Relaxed structures: WMo9Ge4Si2

In WMo9Ge4Si2, one Si atom in 4 (next to 10 Mo) was replaced by Al or Sn. All runs used one cell of 32 atoms, in which the atoms and the lattice relaxed.

WMo9Ge4Si2 (P1), relaxed in HSE06:
32
Lattice="6.8853 2.4594 0.0062 -0.0061 -2.4597 -6.8894 -0.0011 9.8407 -0.0007" pbc="T T T"
Ge 6.866 3.691 -6.883
Ge 6.866 8.611 -6.883
Mo 2.098 0 -5.817
Mo 4.739 0.001 -5.824
Mo 2.098 4.92 -5.817
Mo 4.739 4.921 -5.824
Si 3.441 2.46 -5.744
Si 3.44 7.381 -5.744
Mo 1.065 2.46 -4.781
Mo 5.845 2.459 -4.765
Mo 1.064 7.38 -4.781
Mo 5.845 7.379 -4.765
Mo 3.419 1.233 -3.457
Mo 3.419 3.687 -3.457
Mo 3.418 6.153 -3.457
Mo 3.418 8.608 -3.457
Si 1.146 0 -3.445
Si 1.145 4.921 -3.445
Ge 5.743 4.92 -3.436
Ge 5.743 9.84 -3.437
W 1.066 2.461 -2.13
Mo 5.878 2.46 -2.148
W 1.065 7.381 -2.13
Mo 5.877 7.38 -2.148
Ge 3.465 2.46 -1.125
Ge 3.464 7.381 -1.125
Mo 2.104 4.92 -1.041
Mo 4.747 4.92 -1.016
Mo 2.103 9.84 -1.041
Mo 4.746 9.841 -1.017
Ge 6.874 3.689 0.006
Ge 6.873 8.609 0.006

Al substituting for Si (next to 10 Mo) in WMo9Ge4Si2 (P1), 1 in 4, relaxed in r2SCAN:
32
Lattice="6.9203 2.473 0.0036 -0.0037 -2.4727 -6.9447 -0.0005 9.8936 -0.001" pbc="T T T"
Ge 6.901 1.234 -6.936
Ge -0.002 3.712 -6.943
Ge 6.91 3.711 -6.933
Mo 4.779 -0.021 -5.856
Mo 2.112 4.962 -5.864
Mo 4.776 4.969 -5.877
Mo 2.106 -0.016 -5.849
Al 3.46 2.465 -5.835
Si 3.457 7.432 -5.785
Mo 1.036 2.476 -4.789
Mo 5.912 2.465 -4.785
Mo 1.065 7.417 -4.809
Mo 5.878 7.425 -4.803
Si 1.165 0.004 -3.462
Mo 3.44 1.247 -3.455
Mo 3.436 3.7 -3.481
Si 1.152 4.946 -3.49
Ge 5.764 4.946 -3.484
Mo 3.435 6.193 -3.496
Mo 3.438 8.651 -3.469
Ge 5.77 9.894 -3.458
Mo 5.906 2.459 -2.161
Mo 5.908 7.434 -2.162
W 1.061 2.46 -2.149
W 1.065 7.436 -2.15
Ge 3.475 2.519 -1.111
Mo 2.064 4.945 -1.126
Mo 4.835 4.95 -1.102
Ge 3.478 7.374 -1.129
Mo 2.114 9.895 -1.044
Mo 4.77 9.89 -1.022
Ge 6.911 11.129 0.002

Al substituting for Si (next to 10 Mo) in WMo9Ge4Si2 (P1), 1 in 4, relaxed in PBEsol:
32
Lattice="6.8875 2.4609 0.0029 -0.0031 -2.4605 -6.9135 -0.0003 9.8446 -0.0009" pbc="T T T"
Ge 6.868 1.229 -6.904
Ge 0 3.693 -6.911
Ge 6.878 3.693 -6.901
Ge 6.876 8.614 -6.911
Mo 2.093 -0.016 -5.822
Mo 4.762 -0.02 -5.828
Al 3.446 2.453 -5.813
Mo 2.101 4.938 -5.836
Mo 4.76 4.944 -5.847
Si 3.441 7.394 -5.765
Mo 1.036 2.464 -4.774
Mo 5.881 2.453 -4.768
Mo 1.062 7.38 -4.792
Mo 5.845 7.389 -4.787
Mo 3.419 3.682 -3.465
Si 1.138 4.922 -3.477
Ge 5.743 4.919 -3.47
Mo 3.42 6.161 -3.48
Mo 3.422 8.608 -3.455
Si 1.153 0.003 -3.446
Mo 3.424 1.24 -3.442
Ge 5.748 9.846 -3.443
Mo 5.873 2.449 -2.144
W 1.057 2.45 -2.133
W 1.064 7.397 -2.135
Mo 5.875 7.396 -2.145
Ge 3.459 2.501 -1.103
Mo 2.056 4.92 -1.124
Mo 4.812 4.925 -1.1
Ge 3.463 7.343 -1.12
Mo 2.102 9.847 -1.042
Mo 4.753 9.841 -1.021

Al substituting for Si (next to 10 Mo) in WMo9Ge4Si2 (P1), 1 in 4, relaxed in HSE06:
32
Lattice="6.8909 2.4613 0.0043 -0.0047 -2.4604 -6.9162 -0.0005 9.8467 -0.0018" pbc="T T T"
Ge 6.867 1.229 -6.905
Ge 6.876 3.695 -6.902
Ge 6.884 6.156 -6.909
Ge 6.874 8.617 -6.913
Mo 4.743 4.948 -5.851
Mo 2.1 -0.015 -5.824
Mo 4.747 -0.022 -5.828
Al 3.445 2.454 -5.813
Mo 2.107 4.938 -5.84
Si 3.443 7.397 -5.759
Mo 1.033 2.464 -4.766
Mo 5.884 2.454 -4.753
Mo 1.064 7.382 -4.789
Mo 5.854 7.391 -4.771
Mo 3.422 3.682 -3.468
Si 1.151 4.922 -3.474
Ge 5.736 4.923 -3.471
Mo 3.42 6.164 -3.483
Mo 3.422 8.611 -3.455
Si 1.163 0.005 -3.449
Mo 3.426 1.241 -3.442
Ge 5.746 9.846 -3.446
Mo 5.88 2.448 -2.163
Mo 5.882 7.4 -2.163
W 1.061 2.448 -2.145
W 1.065 7.401 -2.144
Ge 3.464 2.506 -1.107
Mo 2.061 4.922 -1.122
Mo 4.806 4.925 -1.101
Ge 3.467 7.34 -1.127
Mo 2.114 9.848 -1.04
Mo 4.739 9.843 -1.02

Sn substituting for Si (next to 10 Mo) in WMo9Ge4Si2 (P1), 1 in 4, relaxed in r2SCAN:
32
Lattice="6.9327 2.4823 -0.0019 0.002 -2.4825 -6.9992 -0.0003 9.9301 0" pbc="T T T"
Ge 6.909 1.235 -6.988
Ge 6.933 3.726 -6.985
Mo 2.098 -0.065 -5.887
Mo 4.809 -0.072 -5.899
Sn 3.477 2.479 -5.904
Mo 2.107 5.024 -5.92
Mo 4.806 5.037 -5.946
Si 3.466 7.45 -5.844
Mo 0.99 2.482 -4.786
Mo 5.995 2.466 -4.779
Mo 1.067 7.445 -4.831
Mo 5.893 7.458 -4.836
Si 1.154 4.966 -3.554
Si 1.195 0 -3.471
Ge 5.752 4.96 -3.544
Mo 3.438 6.229 -3.529
Mo 3.451 8.672 -3.501
Ge 5.782 9.93 -3.485
Mo 3.449 1.245 -3.429
Mo 3.433 3.717 -3.449
W 1.039 2.465 -2.165
Mo 5.929 2.462 -2.178
W 1.064 7.469 -2.169
Mo 5.935 7.464 -2.197
Mo 2.024 4.965 -1.211
Mo 4.891 4.979 -1.182
Ge 3.489 7.431 -1.153
Ge 3.477 2.497 -1.101
Mo 2.104 9.936 -1.053
Mo 4.792 9.924 -1.04
Ge 0.012 6.213 0
Ge 6.924 11.17 -0.003

Sn substituting for Si (next to 10 Mo) in WMo9Ge4Si2 (P1), 1 in 4, relaxed in PBEsol:
32
Lattice="6.8994 2.4697 -0.002 0.002 -2.4696 -6.9659 0 9.8789 -0.0002" pbc="T T T"
Ge 6.874 1.229 -6.954
Ge 0.016 3.71 -6.965
Ge 6.9 3.708 -6.953
Mo 2.084 -0.062 -5.858
Mo 4.79 -0.068 -5.869
Sn 3.461 2.465 -5.877
Mo 2.098 4.996 -5.892
Mo 4.791 5.007 -5.915
Si 3.449 7.415 -5.821
Mo 0.989 2.471 -4.775
Mo 5.961 2.455 -4.763
Mo 1.063 7.404 -4.815
Mo 5.858 7.418 -4.82
Si 1.182 0.001 -3.454
Si 1.139 4.942 -3.539
Ge 5.731 4.932 -3.526
Mo 3.424 6.195 -3.514
Mo 3.435 8.629 -3.484
Ge 5.759 9.88 -3.47
Mo 3.433 1.237 -3.413
Mo 3.416 3.7 -3.433
W 1.035 2.454 -2.15
Mo 5.894 2.451 -2.161
W 1.062 7.428 -2.153
Mo 5.902 7.427 -2.178
Mo 2.02 4.94 -1.205
Mo 4.865 4.954 -1.176
Ge 3.46 2.483 -1.093
Ge 3.474 7.394 -1.144
Mo 2.092 9.885 -1.049
Mo 4.774 9.873 -1.037
Ge 6.891 11.113 -0.002

Sn substituting for Si (next to 10 Mo) in WMo9Ge4Si2 (P1), 1 in 4, relaxed in HSE06:
32
Lattice="6.9037 2.4703 0 0.0007 -2.4724 -6.9684 -0.0007 9.8832 0.0023" pbc="T T T"
Ge 6.875 1.227 -6.951
Ge 0.005 3.711 -6.964
Ge 6.891 8.645 -6.965
Ge 6.897 3.707 -6.947
Mo 2.093 -0.066 -5.861
Mo 4.777 -0.074 -5.869
Sn 3.464 2.465 -5.878
Mo 2.101 4.997 -5.893
Mo 4.771 5.013 -5.917
Si 3.451 7.412 -5.817
Mo 0.988 2.469 -4.76
Mo 1.066 7.41 -4.806
Mo 5.869 7.424 -4.794
Mo 5.967 2.454 -4.74
Si 1.195 0 -3.459
Si 1.156 4.938 -3.536
Ge 5.726 4.937 -3.528
Mo 3.422 6.199 -3.51
Mo 3.437 8.63 -3.484
Ge 5.757 9.881 -3.47
Mo 3.435 1.24 -3.414
Mo 3.421 3.698 -3.433
Mo 5.905 2.449 -2.176
W 1.038 2.454 -2.158
W 1.064 7.431 -2.158
Mo 5.909 7.426 -2.195
Mo 2.015 4.942 -1.204
Mo 4.865 4.955 -1.179
Ge 3.466 2.488 -1.094
Ge 3.477 7.395 -1.146
Mo 2.098 9.89 -1.05
Mo 4.763 9.878 -1.039
